Magnetic moments of LiFe11O17 (Cm)

The starting structure is that of NaAl11O17 (R3m), with Al replaced by Fe, and Na replaced by Li.

Method
VASP relaxed the atoms and the lattice in PBE+U, with PBE PAW potentials (Li_sv, O, Fe_pv), a 520 eV cutoff, Gaussian smearing of 0.05 eV, U = 5.3 eV on Fe d and 4×4×4 k-points along the computed cell's own vectors. r2SCAN was run once at that geometry, with no U, from the same starting spins. The spins are collinear and spin–orbit coupling is left out, so no moment has an orbital part. An atom's moment is the part within a sphere round it, so the atoms' moments needn't add up to the cell's. In a test, such moments on V to Ni lay typically 0.2 to 0.4 μB from measured ordered moments. In a test, a search of spin orders like the one below ended with antiparallel spins for three in four known antiferromagnets, and with parallel ones for seven in eight ferromagnets.

Computing times, on virtual CPUs of a shared server
Method | k-points | Work | Runs | Total CPU time
PBE+U (VASP) | 4×4×4 | 1 cell of 29 atoms, relaxed | 7 | 10 h
r2SCAN (VASP) | 4×4×4 | 1 cell of 29 atoms, fixed geometry | 1 | 3.2 h
A total includes any relaxation, mostly from another method's geometry, and further runs for band edges, spin states, other properties or references, whose cells and meshes can differ.

The atoms moved far, or the cell changed much in shape, as it relaxed. So its bonds may not be those of the starting structure. The relaxed crystal lies within 0.1 Å of the higher symmetry R3m. In a test of crystals so near a higher symmetry, about one in twenty had stopped over 1 meV per atom short of its minimum. The PBE+U formation energy is against the pure elements, each relaxed by the same method but with no U on Fe. It includes the fitted corrections of Wang et al. (2021) that the Materials Project uses: −0.687 eV for each O and −2.256 eV for each Fe. In a test on known compounds, such values lay typically 0.05 eV per atom from measured enthalpies, and over 0.18 in one case of ten. It doesn't show whether the crystal is stable against other compounds.

Results
Net spin moment of the 29-atom cell: PBE+U gives 15.00 μB, r2SCAN gives 15.00 μB
Formation energy: PBE+U gives −1.697 eV/atom
Volume: PBE+U gives 13.04 Å³ per atom

In PBE+U the state given has antiparallel spins that don't cancel, and a gap at the computed k-points. Its spins started with sizes of 5 μB on Fe. The crystal was first relaxed from a start with parallel spins, and two other patterns of signs were then tried at that geometry. The lower lay 179 meV per atom of Fe below the first state, so it was relaxed in its turn and is the one given. The first had parallel spins, with a net moment of 55.00 μB for this cell. An order that wasn't tried may lie lower. The relaxation kept the symmetry of the atoms and their starting spins. Any distortions of under 0.02 Å were then averaged out. The crystal started in the space group R3m and ended in Cm. That change may belong to this one state at 0 K, and need not be seen in a sample.

Structure
The crystal is monoclinic, Cm (No. 8), with a = 10.404 Å, b = 5.995 Å, c = 12.619 Å, β = 106.0°. These and the sites are of the conventional cell, and the computed one has 29 atoms.

Element | Site | Position | Spin moment in PBE+U (μB) | Spin moment in r2SCAN (μB)
Li | 2a | 0.2033, 0, 0.6054 | 0.00 | 0.00
O | 2a | 0.7024, 0, 0.1067 | 0.04 | 0.06
O | 2a | 0.9055, 0, 0.7175 | 0.10 | 0.12
O | 4b | 0.4533, 0.2647, 0.0955 | 0.07 | 0.09
O | 2a | 0.8059, 0, 0.8956 | 0.08 | 0.10
O | 4b | 0.1541, 0.2351, 0.7009 | 0.07 | 0.10
O | 2a | 0.5955, 0, 0.2844 | 0.12 | 0.16
O | 2a | 0.5000, 0, 0.4974 | 0.09 | 0.10
O | 4b | 0.0434, 0.2373, 0.8964 | −0.02 | −0.03
O | 4b | 0.3449, 0.2505, 0.2842 | 0.12 | 0.15
O | 2a | 0.3895, 0, 0.7004 | 0.27 | 0.35
O | 2a | 0.1892, 0, 0.0955 | 0.08 | 0.10
O | 2a | 0.2970, 0, 0.8880 | −0.01 | −0.01
O | 2a | 0.0940, 0, 0.2809 | 0.33 | 0.42
Fe | 2a | 0.9016, 0, 0.2092 | 4.25 | 4.03
Fe | 2a | 0.0007, 0, 0.9999 | 4.24 | 4.02
Fe | 4b | 0.1545, 0.2528, 0.2096 | 4.25 | 4.03
Fe | 2a | 0.5482, 0, 0.6442 | 4.20 | 3.95
Fe | 2a | 0.4497, 0, 0.3475 | −4.11 | −3.79
Fe | 2a | 0.6498, 0, 0.9501 | −4.18 | −3.91
Fe | 2a | 0.3498, 0, 0.0495 | −4.17 | −3.90
Fe | 4b | 0.3469, 0.2497, 0.7916 | 4.28 | 4.08
Fe | 2a | 0.0953, 0, 0.7867 | −4.25 | −4.02